Relaxed structures from a DFT study of Ca on In's site in InAs (F-43m)

They can include metastable forms, forms that only their symmetry keeps from distorting, and reference structures, such as a clean host or a free molecule. Many lattices were held, and may come from another functional.

A supercell with the defect (32 As, 1 Ca and 31 In atoms, charge -1), relaxed in r2SCAN:
64
Lattice="0 12.2627 0 -12.2627 0 0 0 0 12.2627" pbc="T T T"
Ca -0.001 0 0.001
In -9.178 3.083 0.037
In -6.133 6.131 0.001
In -0.002 6.128 0
In -3.085 9.176 0.037
In -6.133 12.26 0
As -4.588 1.531 1.53
As -7.642 4.621 1.541
As -1.531 4.586 1.531
As -4.619 7.643 1.542
As -10.732 7.674 1.53
As -7.675 10.731 1.531
As -10.651 1.61 1.61
As -1.61 10.653 1.609
In -9.179 0.034 3.086
In -12.228 3.082 3.087
In -6.124 3.06 3.061
In -9.203 6.137 3.061
In -3.061 6.123 3.061
In -6.139 9.201 3.062
In -0.036 9.177 3.084
In -3.086 12.226 3.085
As -7.642 1.544 4.619
As -1.531 1.531 4.587
As -10.72 4.621 4.619
As -4.596 4.598 4.597
As -1.541 7.644 4.618
As -7.665 7.665 4.597
As -10.73 10.731 4.587
As -4.62 10.722 4.62
In -6.132 0.001 6.132
In -9.203 3.06 6.14
In -3.06 3.06 6.126
In -6.133 6.129 6.132
In -0.001 6.131 6.131
In -9.202 9.201 6.126
In -3.062 9.2 6.139
In -0.002 12.26 6.132
As -4.618 1.543 7.643
As -1.54 4.621 7.642
As -10.72 7.643 7.642
As -7.641 10.722 7.641
As -10.731 1.531 7.674
As -7.665 4.598 7.665
As -4.598 7.665 7.664
As -1.531 10.73 7.675
In -3.085 0.033 9.179
In -6.139 3.06 9.204
In -0.036 3.082 9.178
In -9.203 6.123 9.203
In -3.062 6.137 9.202
In -12.228 9.176 9.18
In -6.125 9.201 9.202
In -9.179 12.226 9.178
As -7.674 1.531 10.73
As -1.61 1.611 10.651
As -10.73 4.587 10.73
As -4.619 4.621 10.721
As -7.643 7.644 10.72
As -1.531 7.674 10.731
As -10.652 10.653 10.651
As -4.587 10.73 10.731
In -3.087 3.082 12.228
In -9.181 9.177 12.228

A supercell with the defect (108 As, 1 Ca and 107 In atoms, charge -1), relaxed in r2SCAN:
216
Lattice="0 18.3941 0 -18.3941 0 0 0 0 18.3941" pbc="T T T"
In -12.277 0 0
In -6.116 0 -0.001
In -15.304 3.09 0.042
In -9.198 3.065 0.001
In 0 6.117 0
In -12.241 6.153 -0.001
In -6.153 6.153 0.001
In -15.329 9.197 0.001
In -9.196 9.198 0
In -3.065 9.197 0
In -12.241 12.241 0.001
In -6.151 12.242 -0.001
In 0.001 12.278 -0.001
In -9.197 15.329 0
In -3.088 15.306 0.04
As -10.733 1.531 1.532
As -4.583 1.532 1.532
As -13.759 4.635 1.539
As -7.665 4.598 1.535
As -1.533 4.583 1.533
As -16.863 7.661 1.532
As -10.719 7.675 1.541
As -4.598 7.664 1.535
As -13.796 10.73 1.535
As -7.674 10.72 1.54
As -1.531 10.733 1.531
As -16.862 13.811 1.532
As -10.73 13.796 1.535
As -4.633 13.76 1.537
As -13.811 16.861 1.533
As -7.661 16.863 1.531
As -16.778 1.616 1.62
As -1.614 16.78 1.614
In -15.303 0.04 3.091
In -9.196 0 3.065
In -18.354 3.091 3.091
In -12.26 3.068 3.069
In -6.121 3.057 3.057
In -15.325 6.134 3.069
In -9.194 6.13 3.068
In -3.057 6.121 3.057
In -12.264 9.2 3.068
In -6.129 9.195 3.068
In 0 9.198 3.065
In -15.337 12.273 3.057
In -9.199 12.265 3.068
In -3.068 12.261 3.068
In -12.273 15.337 3.057
In -6.133 15.326 3.068
In -0.04 15.306 3.088
In -3.088 18.354 3.088
As -13.76 1.538 4.636
As -7.664 1.535 4.598
As -1.532 1.532 4.583
As -16.856 4.634 4.636
As -10.727 4.602 4.602
As -4.597 4.596 4.597
As -13.792 7.667 4.602
As -7.663 7.663 4.601
As -1.535 7.664 4.598
As -16.859 10.73 4.598
As -10.73 10.731 4.601
As -4.602 10.727 4.601
As -13.798 13.797 4.597
As -7.667 13.793 4.601
As -1.538 13.76 4.633
As -16.862 16.862 4.583
As -10.73 16.859 4.598
As -4.634 16.857 4.634
In 0 0 6.116
In -15.326 3.068 6.136
In -9.194 3.068 6.13
In -3.057 3.057 6.121
In -12.261 6.133 6.133
In -6.128 6.129 6.128
In -15.326 9.2 6.13
In -9.197 9.197 6.131
In -3.068 9.195 6.129
In -12.265 12.266 6.128
In -6.132 12.262 6.132
In -15.337 15.337 6.121
In -9.199 15.326 6.129
In -3.068 15.326 6.133
In -12.241 -0.001 6.153
In -6.152 0.001 6.151
In -0.001 6.153 6.153
In 0.001 12.243 6.151
As -16.863 1.53 7.663
As -10.719 1.541 7.675
As -4.598 1.535 7.664
As -13.792 4.602 7.668
As -7.663 4.601 7.663
As -1.535 4.598 7.664
As -16.853 7.675 7.675
As -10.729 7.665 7.666
As -4.601 7.663 7.663
As -13.793 10.73 7.663
As -7.665 10.729 7.665
As -1.54 10.72 7.674
As -16.859 13.796 7.664
As -10.73 13.793 7.663
As -4.602 13.793 7.667
As -13.796 16.859 7.664
As -7.674 16.854 7.674
As -1.531 16.863 7.661
In -15.329 -0.001 9.197
In -9.196 0 9.196
In -3.065 0 9.196
In -12.265 3.068 9.201
In -6.13 3.068 9.194
In -0.001 3.065 9.197
In -15.326 6.129 9.201
In -9.197 6.131 9.197
In -3.068 6.13 9.194
In -12.263 9.196 9.197
In -6.131 9.197 9.197
In 0 9.198 9.196
In -15.325 12.264 9.194
In -9.197 12.263 9.197
In -3.068 12.265 9.199
In -12.264 15.326 9.194
In -6.129 15.326 9.199
In 0 15.329 9.197
As -13.797 1.534 10.731
As -7.675 1.541 10.72
As -1.532 1.531 10.733
As -16.86 4.597 10.731
As -10.732 4.6 10.732
As -4.602 4.602 10.727
As -13.793 7.662 10.732
As -7.665 7.665 10.729
As -1.541 7.675 10.719
As -16.853 10.719 10.719
As -10.729 10.728 10.729
As -4.601 10.731 10.73
As -13.792 13.792 10.727
As -7.663 13.793 10.73
As -1.535 13.796 10.73
As -16.863 16.862 10.733
As -10.719 16.853 10.719
As -4.598 16.859 10.73
In -12.241 0.001 12.241
In -6.153 -0.001 12.241
In 0.001 6.153 12.241
In -0.001 12.241 12.241
In 0 -0.001 12.277
In -15.338 3.056 12.274
In -9.201 3.068 12.265
In -3.069 3.068 12.26
In -12.268 6.126 12.267
In -6.132 6.132 12.262
In -15.326 9.193 12.265
In -9.198 9.196 12.263
In -3.068 9.2 12.264
In -12.261 12.261 12.261
In -6.128 12.266 12.265
In -15.325 15.325 12.26
In -9.194 15.326 12.264
In -3.057 15.337 12.273
As -16.863 1.531 13.813
As -10.731 1.534 13.797
As -4.636 1.538 13.759
As -13.8 4.594 13.8
As -7.668 4.602 13.792
As -1.539 4.635 13.759
As -16.86 7.663 13.797
As -10.732 7.662 13.793
As -4.602 7.667 13.792
As -13.792 10.726 13.792
As -7.664 10.73 13.793
As -1.535 10.73 13.796
As -16.856 13.758 13.759
As -10.727 13.792 13.792
As -4.597 13.797 13.798
As -13.759 16.855 13.759
As -7.664 16.859 13.796
As -1.533 16.861 13.811
In -9.197 -0.001 15.329
In -3.091 0.041 15.303
In -12.274 3.056 15.338
In -6.136 3.068 15.326
In -0.042 3.09 15.304
In -15.338 6.121 15.338
In -9.201 6.129 15.326
In -3.069 6.134 15.325
In -12.265 9.193 15.326
In -6.13 9.2 15.325
In -0.001 9.196 15.329
In -15.326 12.258 15.326
In -9.194 12.264 15.325
In -3.057 12.273 15.337
In -18.353 15.303 15.303
In -12.26 15.325 15.325
In -6.121 15.337 15.337
In -15.304 18.352 15.304
As -1.62 1.616 16.778
As -16.778 16.774 16.778
As -13.813 1.531 16.863
As -7.663 1.53 16.863
As -16.863 4.582 16.863
As -10.731 4.597 16.86
As -4.636 4.634 16.856
As -13.797 7.663 16.86
As -7.676 7.675 16.853
As -1.532 7.661 16.863
As -16.863 10.731 16.863
As -10.72 10.719 16.853
As -4.598 10.729 16.859
As -13.76 13.758 16.856
As -7.664 13.796 16.859
As -1.532 13.811 16.862
As -10.733 16.862 16.863
As -4.583 16.862 16.861
Ca -18.39 0.004 18.39
In -3.091 3.091 18.353
In -15.303 15.303 18.353

A supercell with the defect (32 As, 1 Ca and 31 In atoms, charge -1), relaxed in HSE06 with r2SCAN's correction to the forces for the k-mesh:
64
Lattice="0 12.2189 0 -12.2189 0 0 0 0 12.2189" pbc="T T T"
In -9.144 3.073 0.035
In -6.111 6.109 0
In -0.002 6.107 0.001
In -3.077 9.141 0.035
In -6.111 12.217 0
Ca -0.003 12.215 0.004
As -4.572 1.526 1.525
As -7.615 4.604 1.535
As -1.526 4.571 1.526
As -10.693 7.647 1.524
As -4.604 7.614 1.536
As -7.646 10.692 1.526
As -10.607 1.609 1.609
As -1.614 10.607 1.612
In -6.102 3.05 3.05
In -9.17 6.116 3.05
In -9.143 0.033 3.076
In -12.184 3.073 3.075
In -3.05 6.102 3.051
In -0.035 9.143 3.074
In -6.117 9.167 3.052
In -3.078 12.184 3.077
As -7.614 1.538 4.603
As -1.525 1.526 4.571
As -10.682 4.604 4.603
As -4.58 4.581 4.58
As -7.637 7.637 4.58
As -1.535 7.616 4.603
As -10.692 10.692 4.571
As -4.604 10.683 4.605
In -6.11 0.001 6.11
In -9.17 3.049 6.117
In -3.049 3.05 6.103
In -6.111 6.107 6.109
In -0.001 6.109 6.11
In -9.169 9.168 6.104
In -3.051 9.167 6.116
In -0.002 12.216 6.11
As -10.693 1.526 7.645
As -4.602 1.537 7.614
As -7.638 4.581 7.638
As -1.535 4.604 7.615
As -10.682 7.615 7.614
As -4.582 7.637 7.636
As -7.614 10.683 7.614
As -1.526 10.691 7.646
In -3.075 0.033 9.144
In -0.034 3.073 9.145
In -12.185 9.143 9.145
In -9.144 12.184 9.144
In -6.116 3.05 9.17
In -9.17 6.103 9.17
In -3.051 6.115 9.169
In -6.103 9.168 9.168
As -1.609 1.61 10.608
As -10.608 10.611 10.607
As -7.645 1.526 10.691
As -10.692 4.572 10.692
As -4.603 4.605 10.682
As -7.615 7.616 10.682
As -1.526 7.647 10.692
As -4.571 10.692 10.692
In -3.075 3.073 12.184
In -9.146 9.144 12.184

A supercell with the defect (32 As, 1 Ca and 31 In atoms, charge -1), relaxed in PBEsol with r2SCAN's correction to the forces for the k-mesh:
64
Lattice="0 12.2452 0 -12.2452 0 0 0 0 12.2452" pbc="T T T"
In -6.124 0 -0.001
Ca 0.001 -0.001 0
In -9.166 3.078 0.039
In -6.122 6.122 0
In -0.001 6.123 0
In -3.081 9.163 0.036
As -4.58 1.529 1.528
As -7.631 4.613 1.539
As -1.528 4.58 1.528
As -4.612 7.632 1.54
As -10.716 7.666 1.528
As -7.665 10.717 1.527
As -10.644 1.6 1.604
As -1.602 10.644 1.6
In -9.164 0.034 3.083
In -12.21 3.08 3.081
In -6.115 3.056 3.056
In -9.19 6.13 3.055
In -3.055 6.114 3.057
In -6.132 9.189 3.056
In -0.036 9.166 3.079
In -3.082 12.209 3.08
As -7.631 1.541 4.614
As -1.53 1.53 4.578
As -10.703 4.613 4.612
As -4.59 4.592 4.591
As -1.538 7.633 4.611
As -7.655 7.655 4.59
As -10.716 10.716 4.579
As -4.611 10.704 4.611
In -0.001 0 6.122
In -9.191 3.054 6.133
In -3.056 3.056 6.116
In -12.244 6.122 6.122
In -6.124 6.123 6.123
In -9.19 9.189 6.116
In -3.056 9.187 6.13
In -6.121 12.243 6.122
As -4.612 1.541 7.632
As -1.537 4.614 7.631
As -10.704 7.632 7.632
As -7.63 10.705 7.631
As -10.717 1.528 7.666
As -7.654 4.591 7.655
As -4.591 7.654 7.654
As -1.528 10.717 7.664
In -3.081 0.033 9.165
In -6.132 3.054 9.191
In -0.039 3.077 9.167
In -9.192 6.112 9.192
In -3.056 6.129 9.189
In -12.211 9.164 9.165
In -6.116 9.189 9.19
In -9.166 12.206 9.164
As -1.603 1.599 10.645
As -10.644 10.643 10.643
As -7.667 1.528 10.716
As -10.717 4.578 10.717
As -4.612 4.613 10.704
As -7.632 7.632 10.705
As -1.529 7.666 10.715
As -4.58 10.716 10.716
In -3.081 3.079 12.21
In -9.167 9.164 12.21
